Relaxed structures: Ti4Rh3

One point defect at a time was put into Ti4Rh3: Ti vacancy (next to 8 Ti); Ti vacancy (next to 7 Rh and 1 Ti); Ti-on-Rh antisite. The perfect cell has 28 atoms. Its lattice was held, and the atoms relaxed.

Ti4Rh3 (R-3), relaxed in r2SCAN:
{"group": "R-3", "cell": {"a": 11.59, "c": 5.349}, "sites": [["Rh", "18f", 0.0474, 0.8092, 0.6665], ["Ti", "3a", 0, 0, 0], ["Ti", "3b", 0, 0, 0.5], ["Ti", "18f", 0.0481, 0.8098, 0.1647]]}

Ti4Rh3 (R-3), relaxed in PBEsol:
{"group": "R-3", "cell": {"a": 11.508, "c": 5.314}, "sites": [["Rh", "18f", 0.0472, 0.8091, 0.6659], ["Ti", "3a", 0, 0, 0], ["Ti", "3b", 0, 0, 0.5], ["Ti", "18f", 0.0479, 0.8099, 0.1644]]}

A neutral Ti vacancy (next to 8 Ti) in Ti4Rh3 (R-3), 28-atom cell, relaxed in r2SCAN:
{"group": "R-3", "cell": {"a": 11.59, "c": 10.699}, "sites": [["Rh", "18f", 0.045, 0.8064, 0.1667], ["Rh", "18f", 0.0479, 0.8089, 0.668], ["Ti", "3b", 0, 0, 0.5], ["Ti", "6c", 0, 0, 0.2443], ["Ti", "18f", 0.0461, 0.8146, 0.9186], ["Ti", "18f", 0.0476, 0.8101, 0.417]]}

A neutral Ti vacancy (next to 8 Ti) in Ti4Rh3 (R-3), 28-atom cell, relaxed in PBEsol:
{"group": "R-3", "cell": {"a": 11.508, "c": 10.629}, "sites": [["Rh", "18f", 0.0449, 0.804, 0.1688], ["Rh", "18f", 0.0486, 0.8094, 0.6689], ["Ti", "3b", 0, 0, 0.5], ["Ti", "6c", 0, 0, 0.2437], ["Ti", "18f", 0.0453, 0.8155, 0.919], ["Ti", "18f", 0.048, 0.8105, 0.4173]]}

A neutral Ti vacancy (next to 7 Rh and 1 Ti) in Ti4Rh3 (R-3), 28-atom cell, relaxed in r2SCAN:
27
Lattice="5.7949 -3.3457 3.5662 -5.7949 -3.3457 3.5662 0 -6.6913 -3.5662" pbc="T T T"
Ti -0.003 -6.688 -0.913
Rh 1.659 -8.599 0
Rh -2.473 -7.177 -0.008
Rh 0.803 -4.297 0.019
Ti 3.278 -10.602 0.938
Ti -0.9 -9.096 0.855
Ti -4.909 -7.632 0.872
Ti 2.481 -6.215 0.908
Ti -1.73 -4.748 0.949
Ti 1.688 -1.902 0.872
Rh 0.812 -10.952 1.771
Rh -3.303 -9.56 1.803
Rh 4.155 -8.152 1.765
Ti -0.01 -6.695 1.788
Rh -4.143 -5.28 1.78
Rh 3.316 -3.815 1.818
Rh -0.806 -2.362 1.764
Ti -1.644 -11.484 2.688
Ti 1.653 -8.62 2.666
Ti -2.491 -7.183 2.676
Ti 4.964 -5.729 2.694
Ti 0.804 -4.29 2.67
Rh -1.672 -4.771 3.549
Ti -5.692 -3.326 3.513
Rh -0.825 -9.083 3.588
Rh 2.478 -6.225 3.56
Ti 0.029 -6.665 4.437

A neutral Ti vacancy (next to 7 Rh and 1 Ti) in Ti4Rh3 (R-3), 28-atom cell, relaxed in PBEsol:
27
Lattice="5.7539 -3.322 3.543 -5.7539 -3.322 3.543 0 -6.644 -3.543" pbc="T T T"
Ti -0.002 -6.645 -0.906
Rh 1.651 -8.539 -0.002
Rh -2.46 -7.14 -0.013
Rh 0.801 -4.268 0.011
Ti 3.26 -10.516 0.926
Ti -0.878 -9.033 0.857
Ti -4.881 -7.58 0.867
Ti 2.464 -6.169 0.902
Ti -1.709 -4.724 0.936
Ti 1.665 -1.888 0.865
Rh 0.821 -10.885 1.761
Rh -3.277 -9.493 1.779
Rh 4.125 -8.088 1.76
Ti -0.008 -6.647 1.776
Rh -4.108 -5.231 1.769
Rh 3.287 -3.787 1.799
Rh -0.815 -2.353 1.76
Ti -1.632 -11.4 2.667
Ti 1.645 -8.554 2.653
Ti -2.472 -7.13 2.653
Ti 4.926 -5.686 2.679
Ti 0.799 -4.264 2.652
Rh -1.666 -4.726 3.525
Ti -5.66 -3.303 3.494
Rh -0.819 -9.018 3.563
Rh 2.458 -6.18 3.558
Ti 0.021 -6.617 4.413

A neutral Ti-on-Rh antisite in Ti4Rh3 (R-3), 28-atom cell, relaxed in r2SCAN:
28
Lattice="5.7949 -3.3457 3.5662 -5.7949 -3.3457 3.5662 0 -6.6913 -3.5662" pbc="T T T"
Ti -0.037 -6.703 -0.877
Ti -5.741 -10.017 0.04
Rh 1.644 -8.628 -0.003
Rh -2.494 -7.16 -0.002
Rh 0.828 -4.299 0.022
Ti 3.295 -10.516 0.883
Ti -0.82 -9.094 0.887
Ti -4.973 -7.608 0.893
Ti 2.493 -6.205 0.909
Ti -1.648 -4.789 0.901
Ti 1.659 -1.941 0.884
Ti -3.384 -9.576 1.74
Rh 0.837 -10.981 1.78
Rh 4.131 -8.119 1.788
Ti 0.009 -6.698 1.803
Rh -4.137 -5.249 1.77
Rh 3.341 -3.82 1.802
Rh -0.834 -2.398 1.768
Ti -1.67 -11.461 2.675
Ti 1.654 -8.592 2.659
Ti -2.483 -7.156 2.674
Ti 4.971 -5.741 2.684
Ti 0.833 -4.316 2.666
Ti -3.289 -2.86 2.662
Rh -0.848 -9.082 3.568
Rh 2.5 -6.223 3.562
Rh -1.647 -4.779 3.562
Ti 0.015 -6.691 4.444

A neutral Ti-on-Rh antisite in Ti4Rh3 (R-3), 28-atom cell, relaxed in PBEsol:
28
Lattice="5.7539 -3.322 3.543 -5.7539 -3.322 3.543 0 -6.644 -3.543" pbc="T T T"
Ti -0.024 -6.654 -0.878
Ti -5.731 -9.95 0.016
Rh 1.631 -8.567 -0.003
Rh -2.473 -7.108 -0.004
Rh 0.82 -4.266 0.016
Ti 3.277 -10.442 0.874
Ti -0.818 -9.024 0.886
Ti -4.935 -7.565 0.889
Ti 2.475 -6.162 0.899
Ti -1.634 -4.756 0.896
Ti 1.644 -1.916 0.877
Ti -3.328 -9.507 1.749
Rh 0.831 -10.905 1.767
Rh 4.105 -8.061 1.779
Ti 0.01 -6.648 1.789
Rh -4.107 -5.214 1.761
Rh 3.298 -3.792 1.778
Rh -0.83 -2.379 1.761
Ti 1.644 -8.535 2.642
Ti 0.827 -4.286 2.649
Ti -1.658 -11.38 2.657
Ti -2.462 -7.112 2.655
Ti 4.93 -5.693 2.665
Ti -3.275 -2.841 2.654
Rh 2.48 -6.184 3.547
Rh -1.636 -4.745 3.537
Rh -0.825 -9.018 3.552
Ti 0.008 -6.644 4.418
